Relaxed structures: TaS2

In TaS2, one Ta atom in 8 was replaced by Al or Ga. All runs used one cell of 24 atoms, in which the atoms and the lattice relaxed.

Al substituting for Ta in TaS2 (R-3m), 1 in 8, relaxed in r2SCAN+D3(BJ):
{"group": "R3m", "cell": {"a": 6.774, "c": 35.641}, "sites": [["Al", "3a", 0, 0, 0.5827], ["S", "3a", 0, 0, 0.1265], ["S", "3a", 0, 0, 0.2914], ["S", "3a", 0, 0, 0.7085], ["S", "3a", 0, 0, 0.8735], ["S", "9b", 0.0062, 0.5031, 0.2897], ["S", "9b", 0.1668, 0.3335, 0.4598], ["S", "9b", 0.1668, 0.3335, 0.0419], ["S", "9b", 0.17, 0.34, 0.2087], ["Ta", "3a", 0, 0, 0.4176], ["Ta", "9b", 0, 0.5, 0.4175], ["Ta", "9b", 0.1667, 0.3334, 0.9158]]}

Al substituting for Ta in TaS2 (R-3m), 1 in 8, relaxed in rVV10:
{"group": "R3m", "cell": {"a": 6.865, "c": 35.76}, "sites": [["Al", "3a", 0, 0, 0.4172], ["S", "3a", 0, 0, 0.127], ["S", "3a", 0, 0, 0.292], ["S", "3a", 0, 0, 0.7082], ["S", "3a", 0, 0, 0.873], ["S", "9b", 0.0001, 0.5001, 0.8731], ["S", "9b", 0.0001, 0.5001, 0.2919], ["S", "9b", 0.0066, 0.5033, 0.125], ["S", "9b", 0.1697, 0.3395, 0.0433], ["Ta", "3a", 0, 0, 0.5824], ["Ta", "9b", 0.0002, 0.5001, 0.4176], ["Ta", "9b", 0.1667, 0.3334, 0.9159]]}

Ga substituting for Ta in TaS2 (R-3m), 1 in 8, relaxed in r2SCAN+D3(BJ):
{"group": "R3m", "cell": {"a": 6.807, "c": 35.578}, "sites": [["Ga", "3a", 0, 0, 0.4167], ["S", "3a", 0, 0, 0.1264], ["S", "3a", 0, 0, 0.2914], ["S", "3a", 0, 0, 0.7089], ["S", "3a", 0, 0, 0.8736], ["S", "9b", 0.0001, 0.5, 0.8737], ["S", "9b", 0.0001, 0.5, 0.2913], ["S", "9b", 0.002, 0.501, 0.1248], ["S", "9b", 0.1667, 0.3333, 0.0434], ["Ta", "3a", 0, 0, 0.5824], ["Ta", "9b", 0.0004, 0.5002, 0.4177], ["Ta", "9b", 0.1667, 0.3333, 0.9159]]}

Ga substituting for Ta in TaS2 (R-3m), 1 in 8, relaxed in rVV10:
{"group": "R3m", "cell": {"a": 6.911, "c": 35.638}, "sites": [["Ga", "3a", 0, 0, 0.5839], ["S", "3a", 0, 0, 0.1269], ["S", "3a", 0, 0, 0.2914], ["S", "3a", 0, 0, 0.7082], ["S", "3a", 0, 0, 0.873], ["S", "9b", 0.1667, 0.3333, 0.4601], ["S", "9b", 0.1667, 0.3334, 0.0416], ["S", "9b", 0.1668, 0.3335, 0.208], ["S", "9b", 0.1684, 0.3368, 0.6237], ["Ta", "3a", 0, 0, 0.4176], ["Ta", "9b", 0, 0.5, 0.4175], ["Ta", "9b", 0.1671, 0.3342, 0.9154]]}
